Magnetic moments of NiWO3F2 (Cmcm)

The starting structure is that of CuWO3F2 (P21/m), with Cu replaced by Ni.

Method
VASP relaxed the atoms and the lattice in PBE+U, with PBE PAW potentials (O, F, Ni_pv, W_sv), a 520 eV cutoff, Gaussian smearing of 0.05 eV, U = 6.2 eV on Ni d, U = 6.2 eV on W d and 5×3×2 k-points along the computed cell's own vectors. r2SCAN was run once at that geometry, with no U, from the same starting spins. The spins are collinear and spin–orbit coupling is left out, so no moment has an orbital part. An atom's moment is the part within a sphere round it, so the atoms' moments needn't add up to the cell's. In a test, such moments on V to Ni lay typically 0.2 to 0.4 μB from measured ordered moments. In a test, a search of spin orders like the one below ended with antiparallel spins for three in four known antiferromagnets, and with parallel ones for seven in eight ferromagnets.

Computing times, on virtual CPUs of a shared server
Method | k-points | Work | Runs | Total CPU time
PBE+U (VASP) | 5×3×2 | 1 cell of 28 atoms, relaxed | 8 | 11 h
r2SCAN (VASP) | 5×3×2 | 1 cell of 28 atoms, fixed geometry | 1 | 3.4 h
A total includes any relaxation, mostly from another method's geometry, and further runs for band edges, spin states, other properties or references, whose cells and meshes can differ.

The PBE+U formation energy is against the pure elements, each relaxed by the same method but with no U on Ni or W. It includes the fitted corrections of Wang et al. (2021) that the Materials Project uses: −0.687 eV for each O, −0.462 eV for each F, −2.541 eV for each Ni and −4.438 eV for each W. In a test on known compounds, such values lay typically 0.05 eV per atom from measured enthalpies, and over 0.18 in one case of ten. It doesn't show whether the crystal is stable against other compounds.

Results
Property | Method and value
Net spin moment of the 28-atom cell | PBE+U gives 0.00 μB, r2SCAN gives 0.00 μB
Formation energy | PBE+U gives −2.199 eV/atom
Volume | PBE+U gives 13.15 Å³ per atom

In PBE+U the state given has antiparallel spins that cancel, and a gap at the computed k-points. Its spins started with sizes of 3 μB on Ni. The cell was doubled to hold this order. The crystal was first relaxed from a start with parallel spins, and two other patterns of signs were then tried at that geometry. The lower lay 3 meV per atom of Ni below the first state, so it was relaxed in its turn and is the one given. The first had parallel spins, with a net moment of 8.00 μB for this cell. So small a difference leaves the true order open. The relaxation kept the symmetry of the atoms and their starting spins. Any distortions of under 0.02 Å were then averaged out. The crystal started in the space group P21/m and ended in Cmcm. That change may belong to this one state at 0 K, and need not be seen in a sample.

Structure
The crystal is orthorhombic (Cmcm). Its 28-atom cell in POSCAR format:
NiWO3F2
1.0
-1.6206 0 5.1767
7.3908 0 -0.3295
0 9.7623 0
O F Ni W
12 8 4 4
Direct
0.8149 0.0787 0.6097
0.1851 0.4213 0.3903
0.1851 0.4213 0.1097
0.8669 0.0917 0.25
0.1331 0.4083 0.75
0.8149 0.0787 0.8903
0.8149 0.5787 0.6097
0.1851 0.9213 0.3903
0.1851 0.9213 0.1097
0.8669 0.5917 0.25
0.1331 0.9083 0.75
0.8149 0.5787 0.8903
0.3617 0.2154 0.8927
0.6383 0.2846 0.1073
0.6383 0.2846 0.3927
0.3617 0.2154 0.6073
0.3617 0.7154 0.8927
0.6383 0.7846 0.1073
0.6383 0.7846 0.3927
0.3617 0.7154 0.6073
0.5 0 0.5
0.5 0 0
0.5 0.5 0.5
0.5 0.5 0
0.9594 0.3649 0.25
0.0406 0.1351 0.75
0.9594 0.8649 0.25
0.0406 0.6351 0.75

Spin moments in μB, in the same order of atoms:
PBE+U: 0.01 −0.01 0.01 0.00 0.00 −0.01 −0.01 0.01 −0.01 0.00 0.00 0.01 0.00 0.00 0.00 0.00 0.00 0.00 0.00 0.00 1.84 −1.84 −1.84 1.84 0.00 0.00 0.00 0.00
r2SCAN: 0.03 −0.03 0.03 0.00 0.00 −0.03 −0.03 0.03 −0.03 0.00 0.00 0.03 0.00 0.00 0.00 0.00 0.00 0.00 0.00 0.00 1.76 −1.76 −1.76 1.76 0.00 0.00 0.00 0.00